Relaxed structures: Mo3Ni2

In Mo3Ni2, every Mo atom was replaced by Al, Cu or W. Each began in the structure of Mo3Ni2, and the atoms and the lattice relaxed within its symmetry.

Mo3Ni2 (C2/m), relaxed in HISS:
{"group": "C2/m", "cell": {"a": 12.275, "b": 4.241, "c": 2.568, "beta": 100.35}, "sites": [["Mo", "2c", 0, 0, 0.5], ["Mo", "4i", 0.1152, 0.5, 0.3195], ["Ni", "4i", 0.1985, 0, 0.0087]]}

Al3Ni2 (Cmmm), relaxed in PBEsol:
{"group": "Cmmm", "cell": {"a": 4.058, "b": 11.938, "c": 2.766}, "sites": [["Al", "2d", 0, 0, 0.5], ["Al", "4j", 0, 0.3422, 0.5], ["Ni", "4i", 0, 0.1706, 0]]}

Al3Ni2 (started in Cmmm), relaxed in r2SCAN:
{"group": "C2/m", "cell": {"a": 11.986, "b": 4.058, "c": 2.771, "beta": 90.01}, "sites": [["Al", "2c", 0, 0, 0.5], ["Al", "4i", 0.1596, 0.5, 0.4999], ["Ni", "4i", 0.1697, 0, 0.9999]]}

Al3Ni2 (started in Cmmm), relaxed in HSE06:
{"group": "C2/m", "cell": {"a": 12.028, "b": 4.047, "c": 2.781, "beta": 90.06}, "sites": [["Al", "2c", 0, 0, 0.5], ["Al", "4i", 0.1622, 0.5, 0.4996], ["Ni", "4i", 0.1681, 0, 0.9998]]}

Cu3Ni2 (C2/m), unstable to distortion according to a learned potential, relaxed in PBEsol:
{"group": "C2/m", "cell": {"a": 11.453, "b": 3.998, "c": 2.423, "beta": 100.03}, "sites": [["Cu", "2c", 0, 0, 0.5], ["Cu", "4i", 0.102, 0.5, 0.906], ["Ni", "4i", 0.2015, 0, 0.3034]]}

Cu3Ni2 (C2/m), unstable to distortion according to a learned potential, relaxed in HSE06:
{"group": "C2/m", "cell": {"a": 11.665, "b": 3.993, "c": 2.457, "beta": 97.94}, "sites": [["Cu", "2c", 0, 0, 0.5], ["Cu", "4i", 0.1038, 0.5, 0.9097], ["Ni", "4i", 0.201, 0, 0.3191]]}

W3Ni2 (C2/m), relaxed in r2SCAN:
{"group": "C2/m", "cell": {"a": 12.388, "b": 4.299, "c": 2.619, "beta": 101.29}, "sites": [["Ni", "4i", 0.199, 0, 0.0072], ["W", "2c", 0, 0, 0.5], ["W", "4i", 0.1149, 0.5, 0.3121]]}

W3Ni2 (C2/m), relaxed in HISS:
{"group": "C2/m", "cell": {"a": 12.266, "b": 4.294, "c": 2.604, "beta": 100.89}, "sites": [["Ni", "4i", 0.1993, 0, 0.025], ["W", "2c", 0, 0, 0.5], ["W", "4i", 0.1141, 0.5, 0.3019]]}

W3Ni2 (C2/m), relaxed in HSE06:
{"group": "C2/m", "cell": {"a": 12.332, "b": 4.302, "c": 2.611, "beta": 101.05}, "sites": [["Ni", "4i", 0.1994, 0, 0.017], ["W", "2c", 0, 0, 0.5], ["W", "4i", 0.1143, 0.5, 0.3061]]}

Cu3Ni2 (C2/m), held on the lattice of Mo3Ni2, relaxed in PBEsol:
{"group": "C2/m", "cell": {"a": 12.418, "b": 4.231, "c": 2.574, "beta": 101.3}, "sites": [["Cu", "2c", 0, 0, 0.5], ["Cu", "4i", 0.1164, 0.5, 0.3574], ["Ni", "4i", 0.1964, 0, 0.0089]]}

Cu3Ni2 (C2/m), held on the lattice of Mo3Ni2, relaxed in r2SCAN:
{"group": "C2/m", "cell": {"a": 12.447, "b": 4.26, "c": 2.586, "beta": 101.01}, "sites": [["Cu", "2c", 0, 0, 0.5], ["Cu", "4i", 0.119, 0.5, 0.3653], ["Ni", "4i", 0.1957, 0, 0.0022]]}

Cu3Ni2 (C2/m), held on the lattice of Mo3Ni2, relaxed in HSE06:
{"group": "C2/m", "cell": {"a": 12.352, "b": 4.25, "c": 2.574, "beta": 100.67}, "sites": [["Cu", "2c", 0, 0, 0.5], ["Cu", "4i", 0.1141, 0.5, 0.3452], ["Ni", "4i", 0.1983, 0, 0.994]]}
